Relaxed structures: SiC

The crystal structure of SiC was changed from C2/m to wurtzite or P63mc. The composition was held, and the atoms and the lattice relaxed within each structure's symmetry.

SiC (C2/m), unstable to distortion according to a learned potential, relaxed in PBEsol (GPAW):
{"group": "C2/m", "cell": {"a": 13.617, "b": 2.804, "c": 10.997, "beta": 124.67}, "sites": [["C", "4i", 0.1225, 0.5, 0.6869], ["C", "4i", 0.1412, 0, 0.8846], ["C", "4i", 0.1716, 0, 0.0395], ["C", "4i", 0.1919, 0.5, 0.8562], ["Si", "4i", 0.002, 0, 0.325], ["Si", "4i", 0.1028, 0.5, 0.0808], ["Si", "4i", 0.1433, 0, 0.5884], ["Si", "4i", 0.153, 0.5, 0.3215]]}
